Relaxed structures: Fe5Ni4

In Fe5Ni4, one Fe atom in 15 (next to 4 Fe and 8 Ni) was replaced by Mn, Co or Ru. All runs used one cell of 27 atoms, in which the atoms and the lattice relaxed.

Fe5Ni4 (I4/mmm), spin-polarized, relaxed in r2SCAN:
{"group": "I4/mmm", "cell": {"a": 7.494, "c": 3.628}, "sites": [["Fe", "2a", 0, 0, 0], ["Fe", "8i", 0, 0.3262, 0], ["Ni", "8h", 0.1677, 0.1677, 0.5]]}

Fe5Ni4 (I4/mmm), spin-polarized, relaxed in PBEsol:
{"group": "I4/mmm", "cell": {"a": 7.433, "c": 3.549}, "sites": [["Fe", "2a", 0, 0, 0], ["Fe", "8i", 0, 0.3288, 0], ["Ni", "8h", 0.1664, 0.1664, 0.5]]}

Mn substituting for Fe (next to 4 Fe and 8 Ni) in Fe5Ni4 (I4/mmm), 1 in 15, spin-polarized, relaxed in r2SCAN:
{"group": "I4/mmm", "cell": {"a": 7.581, "c": 10.728}, "sites": [["Fe", "4e", 0, 0, 0.3318], ["Fe", "8i", 0, 0.3331, 0], ["Fe", "16n", 0, 0.3241, 0.3318], ["Mn", "2a", 0, 0, 0], ["Ni", "8h", 0.1668, 0.1668, 0.5], ["Ni", "16m", 0.1688, 0.1688, 0.1659]]}

Mn substituting for Fe (next to 4 Fe and 8 Ni) in Fe5Ni4 (I4/mmm), 1 in 15, spin-polarized, relaxed in PBEsol:
{"group": "I4/mmm", "cell": {"a": 7.443, "c": 10.653}, "sites": [["Fe", "4e", 0, 0, 0.3324], ["Fe", "8i", 0, 0.3336, 0], ["Fe", "16n", 0, 0.3274, 0.3325], ["Mn", "2a", 0, 0, 0], ["Ni", "8h", 0.1661, 0.1661, 0.5], ["Ni", "16m", 0.1673, 0.1673, 0.1659]]}

Co substituting for Fe (next to 4 Fe and 8 Ni) in Fe5Ni4 (I4/mmm), 1 in 15, spin-polarized, relaxed in r2SCAN:
{"group": "I4/mmm", "cell": {"a": 7.481, "c": 10.894}, "sites": [["Co", "2a", 0, 0, 0], ["Fe", "4e", 0, 0, 0.3346], ["Fe", "8i", 0, 0.3217, 0], ["Fe", "16n", 0, 0.3269, 0.3341], ["Ni", "8h", 0.1674, 0.1674, 0.5], ["Ni", "16m", 0.167, 0.167, 0.1672]]}

Co substituting for Fe (next to 4 Fe and 8 Ni) in Fe5Ni4 (I4/mmm), 1 in 15, spin-polarized, relaxed in PBEsol:
{"group": "I4/mmm", "cell": {"a": 7.438, "c": 10.6}, "sites": [["Co", "2a", 0, 0, 0], ["Fe", "4e", 0, 0, 0.334], ["Fe", "8i", 0, 0.3251, 0], ["Fe", "16n", 0, 0.3301, 0.3343], ["Ni", "8h", 0.1662, 0.1662, 0.5], ["Ni", "16m", 0.1658, 0.1658, 0.167]]}

Ru substituting for Fe (next to 4 Fe and 8 Ni) in Fe5Ni4 (I4/mmm), 1 in 15, spin-polarized, relaxed in r2SCAN:
{"group": "I4/mmm", "cell": {"a": 7.522, "c": 10.936}, "sites": [["Fe", "4e", 0, 0, 0.3352], ["Fe", "8i", 0, 0.329, 0], ["Fe", "16n", 0, 0.3257, 0.3331], ["Ni", "8h", 0.1677, 0.1677, 0.5], ["Ni", "16m", 0.1681, 0.1681, 0.1684], ["Ru", "2a", 0, 0, 0]]}

Ru substituting for Fe (next to 4 Fe and 8 Ni) in Fe5Ni4 (I4/mmm), 1 in 15, spin-polarized, relaxed in PBEsol:
{"group": "I4/mmm", "cell": {"a": 7.472, "c": 10.629}, "sites": [["Fe", "4e", 0, 0, 0.3345], ["Fe", "8i", 0, 0.3317, 0], ["Fe", "16n", 0, 0.3292, 0.334], ["Ni", "8h", 0.1657, 0.1657, 0.5], ["Ni", "16m", 0.1674, 0.1674, 0.168], ["Ru", "2a", 0, 0, 0]]}
